Relaxed structures: W2PtAg

In W2PtAg, every Ag atom was replaced by Ru or Ir. Each began in the structure of W2PtAg, and the atoms and the lattice relaxed within its symmetry.

W2PtAg (Amm2), relaxed in PBEsol:
{"group": "Amm2", "cell": {"a": 4.53, "b": 5.641, "c": 9.719}, "sites": [["Ag", "2a", 0, 0, 0.8376], ["Ag", "2b", 0.5, 0, 0.1658], ["Pt", "4e", 0.5, 0.249, 0.9158], ["W", "2a", 0, 0, 0.3368], ["W", "2b", 0.5, 0, 0.664], ["W", "4d", 0, 0.2377, 0.5823]]}

W2PtAg (Amm2), relaxed in r2SCAN+SOC:
{"group": "Amm2", "cell": {"a": 4.555, "b": 5.678, "c": 9.762}, "sites": [["Ag", "2a", 0, 0, 0.8388], ["Ag", "2b", 0.5, 0, 0.1652], ["Pt", "4e", 0.5, 0.2497, 0.915], ["W", "2a", 0, 0, 0.3373], ["W", "2b", 0.5, 0, 0.6648], ["W", "4d", 0, 0.2359, 0.5821]]}

W2PtRu (Amm2), relaxed in PBEsol:
{"group": "Amm2", "cell": {"a": 4.492, "b": 5.46, "c": 9.666}, "sites": [["Pt", "4e", 0.5, 0.2472, 0.4175], ["Ru", "2a", 0, 0, 0.8341], ["Ru", "2b", 0.5, 0, 0.1699], ["W", "2a", 0, 0, 0.3286], ["W", "2b", 0.5, 0, 0.6728], ["W", "4d", 0, 0.2469, 0.5799]]}

W2PtRu (Amm2), relaxed in r2SCAN+SOC:
{"group": "Amm2", "cell": {"a": 4.514, "b": 5.473, "c": 9.718}, "sites": [["Pt", "4e", 0.5, 0.2471, 0.4175], ["Ru", "2a", 0, 0, 0.8347], ["Ru", "2b", 0.5, 0, 0.1705], ["W", "2a", 0, 0, 0.3277], ["W", "2b", 0.5, 0, 0.6737], ["W", "4d", 0, 0.2458, 0.5794]]}

W2PtIr (Amm2), relaxed in PBEsol:
{"group": "Amm2", "cell": {"a": 4.477, "b": 5.547, "c": 9.633}, "sites": [["Ir", "2a", 0, 0, 0.8358], ["Ir", "2b", 0.5, 0, 0.1681], ["Pt", "4e", 0.5, 0.2461, 0.418], ["W", "2a", 0, 0, 0.3299], ["W", "2b", 0.5, 0, 0.6703], ["W", "4d", 0, 0.2454, 0.5801]]}

W2PtIr (Amm2), relaxed in r2SCAN+SOC:
{"group": "Amm2", "cell": {"a": 4.494, "b": 5.571, "c": 9.672}, "sites": [["Ir", "2a", 0, 0, 0.8364], ["Ir", "2b", 0.5, 0, 0.1682], ["Pt", "4e", 0.5, 0.2455, 0.4177], ["W", "2a", 0, 0, 0.3296], ["W", "2b", 0.5, 0, 0.6704], ["W", "4d", 0, 0.2447, 0.5801]]}

W2PtIr (Amm2), held on the lattice of W2PtAg, relaxed in r2SCAN:
{"group": "Amm2", "cell": {"a": 4.557, "b": 5.681, "c": 9.759}, "sites": [["Ir", "2a", 0, 0, 0.8379], ["Ir", "2b", 0.5, 0, 0.1678], ["Pt", "4e", 0.5, 0.244, 0.4174], ["W", "2a", 0, 0, 0.3293], ["W", "2b", 0.5, 0, 0.6699], ["W", "4d", 0, 0.2431, 0.5802]]}

W2PtIr (Amm2), held on the lattice of W2PtAg, relaxed in PBEsol:
{"group": "Amm2", "cell": {"a": 4.53, "b": 5.641, "c": 9.719}, "sites": [["Ir", "2a", 0, 0, 0.8366], ["Ir", "2b", 0.5, 0, 0.1677], ["Pt", "4e", 0.5, 0.2452, 0.4178], ["W", "2a", 0, 0, 0.3298], ["W", "2b", 0.5, 0, 0.6703], ["W", "4d", 0, 0.2446, 0.5802]]}

W2PtIr (Amm2), held on the lattice of W2PtAg, relaxed in r2SCAN+SOC:
{"group": "Amm2", "cell": {"a": 4.555, "b": 5.678, "c": 9.762}, "sites": [["Ir", "2a", 0, 0, 0.8374], ["Ir", "2b", 0.5, 0, 0.1678], ["Pt", "4e", 0.5, 0.2443, 0.4174], ["W", "2a", 0, 0, 0.3295], ["W", "2b", 0.5, 0, 0.6703], ["W", "4d", 0, 0.2437, 0.5802]]}
